FeCoNi4 (Pmm2)

The starting structure is that of Ni (Fm-3m), with 1/6 of the Ni replaced by Fe and 1/6 of the Ni replaced by Co in one ordered arrangement.

Method
Structure relaxed by r2SCAN in our DFT code. Also run on that structure: the hybrid HSE06 (our DFT code). Relaxed separately: PBEsol (our DFT code) and the machine-learned potential PET-OMat-S.

Computing times, on virtual CPUs of a shared AMD EPYC server
Method | k-points | One run
r2SCAN (our DFT code) | 15×10×5 | 1.8 min on 2 CPUs
r2SCAN (VASP) | 15×10×5 | not given
PBEsol (our DFT code) | 15×10×5 | 1.8 min on 1 CPU
r2SCAN+rVV10 (our DFT code) | 15×10×5 | 2.1 min on 1 CPU
HSE06 (our DFT code) | 14×10×5 | 85 s on 12 CPUs
HISS (our DFT code) | 14×10×5 | 2.1 min on 12 CPUs
PET-OMat-S | n/a | under 1 s on 1 CPU
PBEsol+DMFT (w2dynamics) | 14×10×6 | not given
One run is the wall time to compute the 6-atom cell from scratch, at fixed geometry with those k-points, plus any analysis of its bands, orbitals and charges, which differs between methods. DMFT's k-points and times are for primitive cells, which can have fewer atoms, and one run covers its bands and all the iterations of its loop.

r2SCAN tends to overstate a metal's moments. HSE06 tends to make a metal's bands too wide and its moments too large, so a GGA is often nearer to measurement. The density of states is a broadened average over interpolated bands, and can be 20% or more from the value at the Fermi level itself. Bulk FeCoNi4 was computed with parallel spins. At its relaxed geometry under PBEsol, the lower of two antiparallel starts ends about 40 meV per magnetic atom higher, and no other order was tried.

Structure
The crystal is orthorhombic (Pmm2). Its primitive cell in POSCAR format:
FeCoNi4
1.0
2.4682 0 0
0 3.5351 0
0 0 7.406
Fe Co Ni
1 1 4
Direct
0.5 0.5 0.4994
0.5 0.5 0.1663
0 0 0.9999
0 0 0.3298
0 0 0.6705
0.5 0.5 0.8342

Properties
Formation energy (eV/atom): r2SCAN gives −0.051, PBEsol gives −0.028, PET-OMat-S gives −0.031
Spin moment per atom (μB): r2SCAN gives 1.26, HSE06 gives 1.36, PBEsol gives 1.14
Volume per atom (Å³): r2SCAN gives 10.77, PBEsol gives 10.55, PET-OMat-S gives 10.93
Bulk modulus (GPa): PBEsol gives 225, PET-OMat-S gives 185
Density of states at E_F (states/eV per atom): r2SCAN gives 0.82, HSE06 gives 0.38, PBEsol gives 1.04
Shear modulus (GPa): PBEsol gives 110, PET-OMat-S gives 91
Debye temperature from elasticity (K): PBEsol gives 525, PET-OMat-S gives 479
Highest phonon at Γ (cm⁻¹): PBEsol gives 285, PET-OMat-S gives 275

It has no band gap in r2SCAN, and the states at the Fermi level are mainly Ni d. It has none in HSE06 or HISS either. Dynamical mean-field theory (PBEsol+DMFT in w2dynamics; U = 7.3 eV and J = 0.88 eV on Co d; U = 6.6 eV and J = 0.82 eV on Fe d; U = 8.5 eV and J = 0.93 eV on Ni d) describes the paramagnet at 600 K. Such results depend on U and J. The paramagnet is a bad metal, in which d electrons of Fe scatter too strongly to form quasiparticles, so it has no mass enhancement. It has unscreened d moments of up to 2.3 μB.

Stability
At 0 K, PBEsol finds no imaginary vibration at the zone centre.